Relaxed structures: Hf4BiAsP2

In Hf4BiAsP2, one Hf atom in 16 (3-fold site) was replaced by Ti, Y or Ta. All runs used one cell of 32 atoms, in which the atoms and the lattice relaxed.

Hf4BiAsP2 (P-6m2), relaxed in HSE06:
{"group": "P-6m2", "cell": {"a": 3.757, "c": 13.004}, "sites": [["As", "1d", "1/3", "2/3", 0.5], ["Bi", "1a", 0, 0, 0], ["Hf", "2g", 0, 0, 0.3676], ["Hf", "2h", "1/3", "2/3", 0.158], ["P", "2i", "2/3", "1/3", 0.2611]]}

Ti substituting for Hf (3-fold site) in Hf4BiAsP2 (P-6m2), 1 in 16, relaxed in r2SCAN:
{"group": "P3m1", "cell": {"a": 7.519, "c": 12.954}, "sites": [["As", "1a", 0, 0, 0.4998], ["As", "3d", 0.0005, 0.5003, 0.4992], ["Bi", "1b", "1/3", "2/3", 0.0007], ["Bi", "3d", 0.3272, 0.1636, 0.0026], ["Hf", "1a", 0, 0, 0.8413], ["Hf", "1b", "1/3", "2/3", 0.3658], ["Hf", "1b", "1/3", "2/3", 0.6317], ["Hf", "3d", 0.3318, 0.1659, 0.367], ["Hf", "3d", 0.3338, 0.1669, 0.632], ["Hf", "3d", 0.5001, 0.0003, 0.1581], ["Hf", "3d", 0.5007, 0.0015, 0.843], ["P", "1c", "2/3", "1/3", 0.2611], ["P", "1c", "2/3", "1/3", 0.7391], ["P", "3d", 0.1644, 0.3287, 0.2586], ["P", "3d", 0.1671, 0.3343, 0.7392], ["Ti", "1a", 0, 0, 0.1616]]}

Ti substituting for Hf (3-fold site) in Hf4BiAsP2 (P-6m2), 1 in 16, relaxed in PBEsol:
{"group": "P3m1", "cell": {"a": 7.435, "c": 12.925}, "sites": [["As", "1a", 0, 0, 0.4998], ["As", "3d", 0.0007, 0.5004, 0.4991], ["Bi", "1b", "1/3", "2/3", 0.0009], ["Bi", "3d", 0.3269, 0.1635, 0.0028], ["Hf", "1a", 0, 0, 0.8409], ["Hf", "1b", "1/3", "2/3", 0.3655], ["Hf", "1b", "1/3", "2/3", 0.6315], ["Hf", "3d", 0.3319, 0.166, 0.3672], ["Hf", "3d", 0.3337, 0.1669, 0.6318], ["Hf", "3d", 0.5003, 0.0006, 0.1586], ["Hf", "3d", 0.5007, 0.0014, 0.8427], ["P", "1c", "2/3", "1/3", 0.2616], ["P", "1c", "2/3", "1/3", 0.7387], ["P", "3d", 0.164, 0.328, 0.2587], ["P", "3d", 0.1672, 0.3343, 0.7388], ["Ti", "1a", 0, 0, 0.162]]}

Ti substituting for Hf (3-fold site) in Hf4BiAsP2 (P-6m2), 1 in 16, relaxed in HSE06:
{"group": "P3m1", "cell": {"a": 7.497, "c": 12.963}, "sites": [["As", "1a", 0, 0, 0.4999], ["As", "3d", 0.0008, 0.5004, 0.499], ["Bi", "1b", "1/3", "2/3", 0.0009], ["Bi", "3d", 0.3266, 0.1633, 0.003], ["Hf", "1a", 0, 0, 0.8416], ["Hf", "1b", "1/3", "2/3", 0.3649], ["Hf", "1b", "1/3", "2/3", 0.6319], ["Hf", "3d", 0.3316, 0.1658, 0.3667], ["Hf", "3d", 0.3339, 0.167, 0.6322], ["Hf", "3d", 0.5003, 0.0006, 0.1577], ["Hf", "3d", 0.5007, 0.0015, 0.8436], ["P", "1c", "2/3", "1/3", 0.2611], ["P", "1c", "2/3", "1/3", 0.7393], ["P", "3d", 0.1639, 0.3278, 0.2579], ["P", "3d", 0.1672, 0.3344, 0.7394], ["Ti", "1a", 0, 0, 0.1617]]}

Y substituting for Hf (3-fold site) in Hf4BiAsP2 (P-6m2), 1 in 16, relaxed in r2SCAN:
{"group": "P3m1", "cell": {"a": 7.563, "c": 13.069}, "sites": [["As", "1a", 0, 0, 0.5003], ["As", "3d", 0.5005, 0.0011, 0.5017], ["Bi", "1b", "1/3", "2/3", 0.9987], ["Bi", "3d", 0.3415, 0.1708, 0.9954], ["Hf", "1a", 0, 0, 0.8424], ["Hf", "1b", "1/3", "2/3", 0.373], ["Hf", "1b", "1/3", "2/3", 0.6331], ["Hf", "3d", 0.0003, 0.5001, 0.8393], ["Hf", "3d", 0.0017, 0.5009, 0.1589], ["Hf", "3d", 0.3325, 0.1662, 0.6323], ["Hf", "3d", 0.336, 0.168, 0.3697], ["P", "1c", "2/3", "1/3", 0.2609], ["P", "1c", "2/3", "1/3", 0.7374], ["P", "3d", 0.1661, 0.3321, 0.7384], ["P", "3d", 0.1698, 0.3396, 0.2654], ["Y", "1a", 0, 0, 0.1513]]}

Y substituting for Hf (3-fold site) in Hf4BiAsP2 (P-6m2), 1 in 16, relaxed in PBEsol:
{"group": "P3m1", "cell": {"a": 7.477, "c": 13.036}, "sites": [["As", "1a", 0, 0, 0.5003], ["As", "3d", 0.5005, 0.0009, 0.5017], ["Bi", "1b", "1/3", "2/3", 0.9985], ["Bi", "3d", 0.3413, 0.1707, 0.9956], ["Hf", "1a", 0, 0, 0.8419], ["Hf", "1b", "1/3", "2/3", 0.3729], ["Hf", "1b", "1/3", "2/3", 0.6328], ["Hf", "3d", 0.0005, 0.5002, 0.8388], ["Hf", "3d", 0.002, 0.501, 0.1594], ["Hf", "3d", 0.3325, 0.1663, 0.6321], ["Hf", "3d", 0.3359, 0.1679, 0.3698], ["P", "1c", "2/3", "1/3", 0.2612], ["P", "1c", "2/3", "1/3", 0.7371], ["P", "3d", 0.166, 0.332, 0.738], ["P", "3d", 0.1694, 0.3388, 0.2656], ["Y", "1a", 0, 0, 0.1522]]}

Y substituting for Hf (3-fold site) in Hf4BiAsP2 (P-6m2), 1 in 16, relaxed in HSE06:
{"group": "P3m1", "cell": {"a": 7.544, "c": 13.078}, "sites": [["As", "1a", 0, 0, 0.5003], ["As", "3d", 0.5005, 0.001, 0.5017], ["Bi", "1b", "1/3", "2/3", 0.9985], ["Bi", "3d", 0.3411, 0.1705, 0.9956], ["Hf", "1a", 0, 0, 0.8428], ["Hf", "1b", "1/3", "2/3", 0.3726], ["Hf", "1b", "1/3", "2/3", 0.6334], ["Hf", "3d", 0.0001, 0.5001, 0.8398], ["Hf", "3d", 0.0018, 0.5009, 0.1583], ["Hf", "3d", 0.3323, 0.1661, 0.6326], ["Hf", "3d", 0.3361, 0.1681, 0.3694], ["P", "1c", "2/3", "1/3", 0.2606], ["P", "1c", "2/3", "1/3", 0.7375], ["P", "3d", 0.1661, 0.3322, 0.7387], ["P", "3d", 0.1695, 0.3389, 0.2649], ["Y", "1a", 0, 0, 0.1513]]}

Ta substituting for Hf (3-fold site) in Hf4BiAsP2 (P-6m2), 1 in 16, relaxed in r2SCAN:
{"group": "P3m1", "cell": {"a": 7.528, "c": 12.927}, "sites": [["As", "1a", 0, 0, 0.5003], ["As", "3d", 0.5, 0.0001, 0.4989], ["Bi", "1b", "1/3", "2/3", 0.0015], ["Bi", "3d", 0.328, 0.164, 0.0021], ["Hf", "1a", 0, 0, 0.8399], ["Hf", "1b", "1/3", "2/3", 0.3659], ["Hf", "1b", "1/3", "2/3", 0.6315], ["Hf", "3d", 0.3295, 0.1647, 0.3662], ["Hf", "3d", 0.3351, 0.1676, 0.6324], ["Hf", "3d", 0.5001, 0.0002, 0.8422], ["Hf", "3d", 0.5008, 0.0015, 0.1583], ["P", "1c", "2/3", "1/3", 0.2618], ["P", "1c", "2/3", "1/3", 0.7398], ["P", "3d", 0.166, 0.332, 0.2592], ["P", "3d", 0.1672, 0.3344, 0.7386], ["Ta", "1a", 0, 0, 0.1656]]}

Ta substituting for Hf (3-fold site) in Hf4BiAsP2 (P-6m2), 1 in 16, relaxed in PBEsol:
{"group": "P3m1", "cell": {"a": 7.447, "c": 12.893}, "sites": [["As", "1a", 0, 0, 0.5002], ["As", "3d", 0.5, 0, 0.499], ["Bi", "1b", "1/3", "2/3", 0.0017], ["Bi", "3d", 0.3282, 0.1641, 0.0021], ["Hf", "1a", 0, 0, 0.8394], ["Hf", "1b", "1/3", "2/3", 0.366], ["Hf", "1b", "1/3", "2/3", 0.6314], ["Hf", "3d", 0, 0.5, 0.8418], ["Hf", "3d", 0.3302, 0.1651, 0.3666], ["Hf", "3d", 0.3348, 0.1674, 0.6322], ["Hf", "3d", 0.501, 0.0019, 0.1589], ["P", "1c", "2/3", "1/3", 0.2624], ["P", "1c", "2/3", "1/3", 0.7393], ["P", "3d", 0.1659, 0.3318, 0.2596], ["P", "3d", 0.1672, 0.3343, 0.7381], ["Ta", "1a", 0, 0, 0.1651]]}

Ta substituting for Hf (3-fold site) in Hf4BiAsP2 (P-6m2), 1 in 16, relaxed in HSE06:
{"group": "P3m1", "cell": {"a": 7.511, "c": 12.929}, "sites": [["As", "1a", 0, 0, 0.5004], ["As", "3d", 0.5001, 0.0001, 0.4988], ["Bi", "1b", "1/3", "2/3", 0.0016], ["Bi", "3d", 0.3276, 0.1638, 0.0023], ["Hf", "1a", 0, 0, 0.8401], ["Hf", "1b", "1/3", "2/3", 0.3655], ["Hf", "1b", "1/3", "2/3", 0.6316], ["Hf", "3d", 0.3292, 0.1646, 0.3659], ["Hf", "3d", 0.3354, 0.1677, 0.6326], ["Hf", "3d", 0.5001, 0.0003, 0.8426], ["Hf", "3d", 0.5008, 0.0016, 0.158], ["P", "1c", "2/3", "1/3", 0.2617], ["P", "1c", "2/3", "1/3", 0.74], ["P", "3d", 0.1659, 0.3319, 0.2589], ["P", "3d", 0.1672, 0.3344, 0.7387], ["Ta", "1a", 0, 0, 0.1653]]}
